Monoclinic Hf2ZrMoC4 from first principles

The starting structure is that of TiVC2 (R-3m), with V replaced by equal parts of Zr and Mo and Ti replaced by Hf in one ordered arrangement.

How was it computed?
PBE: plane-wave DFT (Quantum ESPRESSO), gave the structure
PET-OMat-S: machine-learned potential, relaxed for itself

Computing times, on virtual CPUs of a shared server
Method | k-points | One run
PBE (Quantum ESPRESSO) | 11×11×6 | 2.7 min on 8 CPUs
PET-OMat-S | n/a | under 1 s on 1 CPU
One run is the wall time to compute the 8-atom cell from scratch, at fixed geometry with those k-points, plus any analysis of its bands, orbitals and charges, which differs between methods.

The density of states is a broadened average over interpolated bands, and can be 20% or more from the value at the Fermi level itself. The formation energy's elemental references include diamond-cubic C.

Where are the atoms?
The crystal is monoclinic (C2/m). Its primitive cell in POSCAR format:
Hf2ZrMoC4
1.0
5.3817 -1.6193 -0.0016
5.3817 1.6193 -0.0016
-0.9737 0 5.5183
C Zr Mo Hf
4 1 1 2
Direct
0.376 0.376 0.1338
0.1212 0.1212 0.3822
0.8788 0.8788 0.6178
0.624 0.624 0.8662
0 0 0
0.5 0.5 0.5
0.7475 0.7475 0.2514
0.2525 0.2525 0.7486

What does the calculation predict?
Formation energy (eV/atom): PBE gives −0.719, PET-OMat-S gives −0.729
Volume per atom (Å³): PBE gives 12.02, PET-OMat-S gives 12.00
Bulk modulus (GPa): PET-OMat-S gives 251
Density of states at E_F (states/eV per atom): PBE gives 0.36

It has no band gap in PBE, and the states at the Fermi level are mainly Mo d and C p.

What is known of its stability?
At 0 K, PET-OMat-S finds no imaginary vibration in a supercell of 64 atoms.